Relaxed structures: CaCdZn10

A uniaxial stress strained CaCdZn10 along [11-20]. Positive strain is tensile. The atoms and the rest of the lattice relaxed, so that the only stress is the imposed one.

CaCdZn10 (P6/mmm), +1.2% uniaxial strain along [11-20], relaxed in r2SCAN (VASP):
{"group": "Cmmm", "cell": {"a": 5.314, "b": 8.949, "c": 8.441}, "sites": [["Ca", "2d", 0, 0, 0.5], ["Cd", "2a", 0, 0, 0], ["Zn", "4i", 0, 0.3276, 0], ["Zn", "4j", 0, 0.3376, 0.5], ["Zn", "4l", 0, 0.5, 0.2459], ["Zn", "8m", 0.25, 0.25, 0.2501]]}

CaCdZn10 (P6/mmm), +1.2% uniaxial strain along [11-20], relaxed in PBE (VASP):
{"group": "Cmmm", "cell": {"a": 5.404, "b": 9.14, "c": 8.582}, "sites": [["Ca", "2d", 0, 0, 0.5], ["Cd", "2a", 0, 0, 0], ["Zn", "4i", 0, 0.3278, 0], ["Zn", "4j", 0, 0.3371, 0.5], ["Zn", "4l", 0, 0.5, 0.246], ["Zn", "8m", 0.25, 0.25, 0.251]]}

CaCdZn10 (P6/mmm), +2.4% uniaxial strain along [11-20], relaxed in r2SCAN (VASP):
{"group": "Cmmm", "cell": {"a": 5.377, "b": 8.886, "c": 8.427}, "sites": [["Ca", "2d", 0, 0, 0.5], ["Cd", "2a", 0, 0, 0], ["Zn", "4i", 0, 0.326, 0], ["Zn", "4j", 0, 0.3393, 0.5], ["Zn", "4l", 0, 0.5, 0.2449], ["Zn", "8m", 0.25, 0.25, 0.2504]]}

CaCdZn10 (P6/mmm), +2.4% uniaxial strain along [11-20], relaxed in PBE (VASP):
{"group": "Cmmm", "cell": {"a": 5.468, "b": 9.056, "c": 8.567}, "sites": [["Ca", "2d", 0, 0, 0.5], ["Cd", "2a", 0, 0, 0], ["Zn", "4i", 0, 0.3255, 0], ["Zn", "4j", 0, 0.3396, 0.5], ["Zn", "4l", 0, 0.5, 0.2446], ["Zn", "8m", 0.25, 0.25, 0.2517]]}

CaCdZn10 (P6/mmm), +3.6% uniaxial strain along [11-20], relaxed in r2SCAN (VASP):
{"group": "Cmmm", "cell": {"a": 5.44, "b": 8.838, "c": 8.405}, "sites": [["Ca", "2d", 0, 0, 0.5], ["Cd", "2a", 0, 0, 0], ["Zn", "4i", 0, 0.325, 0], ["Zn", "4j", 0, 0.3404, 0.5], ["Zn", "4l", 0, 0.5, 0.2442], ["Zn", "8m", 0.25, 0.25, 0.2504]]}

CaCdZn10 (P6/mmm), +3.6% uniaxial strain along [11-20], relaxed in PBE (VASP):
{"group": "Cmmm", "cell": {"a": 5.532, "b": 8.996, "c": 8.546}, "sites": [["Ca", "2d", 0, 0, 0.5], ["Cd", "2a", 0, 0, 0], ["Zn", "4i", 0, 0.3242, 0], ["Zn", "4j", 0, 0.3409, 0.5], ["Zn", "4l", 0, 0.5, 0.2436], ["Zn", "8m", 0.25, 0.25, 0.2519]]}

CaCdZn10 (P6/mmm), +3.6% uniaxial strain along [11-20], other dimensions held, relaxed in r2SCAN (VASP):
{"group": "Cmmm", "cell": {"a": 5.44, "b": 9.095, "c": 8.424}, "sites": [["Ca", "2d", 0, 0, 0.5], ["Cd", "2a", 0, 0, 0], ["Zn", "4i", 0, 0.3255, 0], ["Zn", "4j", 0, 0.3384, 0.5], ["Zn", "4l", 0, 0.5, 0.245], ["Zn", "8m", 0.25, 0.25, 0.2507]]}

CaCdZn10 (P6/mmm), +3.6% uniaxial strain along [11-20], other dimensions held, relaxed in PBE (VASP):
{"group": "Cmmm", "cell": {"a": 5.532, "b": 9.249, "c": 8.585}, "sites": [["Ca", "2d", 0, 0, 0.5], ["Cd", "2a", 0, 0, 0], ["Zn", "4i", 0, 0.3255, 0], ["Zn", "4j", 0, 0.3392, 0.5], ["Zn", "4l", 0, 0.5, 0.2448], ["Zn", "8m", 0.25, 0.25, 0.2519]]}
